Relaxed structures: Be2Sn2P3As

Biaxial strain was applied to Be2Sn2P3As in the (001) plane. Positive strain is tensile. Indices refer to the conventional cell of the ordered crystal (C2). On the tetragonal axes of the simpler crystal in which P and As aren't told apart, (001) is of the type {101}. The atoms and the rest of the lattice relaxed, so that the only stress is the imposed one.

Be2Sn2P3As (C2), -2.4% biaxial strain in the (001) plane, relaxed in r2SCAN:
{"group": "C2", "cell": {"a": 11.947, "b": 5.328, "c": 5.522, "beta": 115.82}, "sites": [["As", "2a", 0, 0.1954, 0], ["Be", "4c", 0.1284, 0.0022, 0.3866], ["P", "2b", 0, 0.8107, 0.5], ["P", "4c", 0.2494, 0.7548, 0.2987], ["Sn", "4c", 0.1258, 0.5147, 0.8718]]}

Be2Sn2P3As (C2), -2.4% biaxial strain in the (001) plane, relaxed in PBEsol:
{"group": "C2", "cell": {"a": 11.886, "b": 5.293, "c": 5.495, "beta": 115.78}, "sites": [["As", "2a", 0, 0.1904, 0], ["Be", "4c", 0.1286, 0.0026, 0.3872], ["P", "2b", 0, 0.8143, 0.5], ["P", "4c", 0.2493, 0.7549, 0.3019], ["Sn", "4c", 0.1257, 0.5149, 0.872]]}

Be2Sn2P3As (C2), -1.2% biaxial strain in the (001) plane, relaxed in r2SCAN:
{"group": "C2", "cell": {"a": 12.094, "b": 5.393, "c": 5.491, "beta": 116.08}, "sites": [["As", "2a", 0, 0.1981, 0], ["Be", "4c", 0.1285, 0.0014, 0.387], ["P", "2b", 0, 0.8099, 0.5], ["P", "4c", 0.2498, 0.7559, 0.299], ["Sn", "4c", 0.1258, 0.5135, 0.8719]]}

Be2Sn2P3As (C2), -1.2% biaxial strain in the (001) plane, relaxed in PBEsol:
{"group": "C2", "cell": {"a": 12.032, "b": 5.358, "c": 5.46, "beta": 116.04}, "sites": [["As", "2a", 0, 0.1933, 0], ["Be", "4c", 0.1287, 0.0015, 0.3876], ["P", "2b", 0, 0.8137, 0.5], ["P", "4c", 0.2497, 0.7561, 0.3024], ["Sn", "4c", 0.1257, 0.5137, 0.872]]}

Be2Sn2P3As (C2), +1.2% biaxial strain in the (001) plane, relaxed in r2SCAN:
{"group": "C2", "cell": {"a": 12.302, "b": 5.524, "c": 5.428, "beta": 115.68}, "sites": [["As", "2a", 0, 0.797, 0], ["Be", "4c", 0.1285, 0.9997, 0.8696], ["P", "2b", 0, 0.1921, 0.5], ["P", "4c", 0.2496, 0.7425, 0.799], ["Sn", "4c", 0.1259, 0.4884, 0.3798]]}

Be2Sn2P3As (C2), +1.2% biaxial strain in the (001) plane, relaxed in PBEsol:
{"group": "C2", "cell": {"a": 12.237, "b": 5.489, "c": 5.389, "beta": 115.61}, "sites": [["As", "2a", 0, 0.8014, 0], ["Be", "4c", 0.1288, 0.0001, 0.8693], ["P", "2b", 0, 0.188, 0.5], ["P", "4c", 0.2495, 0.7422, 0.8026], ["Sn", "4c", 0.1258, 0.4882, 0.3796]]}

Be2Sn2P3As (C2), +2.4% biaxial strain in the (001) plane, relaxed in r2SCAN:
{"group": "C2", "cell": {"a": 12.336, "b": 5.59, "c": 5.397, "beta": 114.77}, "sites": [["As", "2a", 0, 0.7948, 0], ["Be", "4c", 0.1286, 0, 0.8696], ["P", "2b", 0, 0.1932, 0.5], ["P", "4c", 0.2493, 0.742, 0.7987], ["Sn", "4c", 0.126, 0.4893, 0.3798]]}

Be2Sn2P3As (C2), +2.4% biaxial strain in the (001) plane, relaxed in PBEsol:
{"group": "C2", "cell": {"a": 12.271, "b": 5.554, "c": 5.354, "beta": 114.67}, "sites": [["As", "2a", 0, 0.7991, 0], ["Be", "4c", 0.1289, 0.0006, 0.8693], ["P", "2b", 0, 0.1889, 0.5], ["P", "4c", 0.2492, 0.7416, 0.8025], ["Sn", "4c", 0.1259, 0.4889, 0.3797]]}

Be2Sn2P3As (C2), +2.4% biaxial strain in the (001) plane, other dimensions held, relaxed in r2SCAN:
{"group": "C2", "cell": {"a": 12.382, "b": 5.59, "c": 5.485, "beta": 115.41}, "sites": [["As", "2a", 0, 0.7947, 0], ["Be", "4c", 0.1285, 0.9997, 0.8696], ["P", "2b", 0, 0.1938, 0.5], ["P", "4c", 0.2494, 0.7423, 0.797], ["Sn", "4c", 0.1259, 0.4889, 0.3798]]}

Be2Sn2P3As (C2), +2.4% biaxial strain in the (001) plane, other dimensions held, relaxed in PBEsol:
{"group": "C2", "cell": {"a": 12.318, "b": 5.554, "c": 5.45, "beta": 115.36}, "sites": [["As", "2a", 0, 0.7989, 0], ["Be", "4c", 0.1288, 0.0003, 0.8693], ["P", "2b", 0, 0.1897, 0.5], ["P", "4c", 0.2494, 0.742, 0.8006], ["Sn", "4c", 0.1259, 0.4886, 0.3797]]}
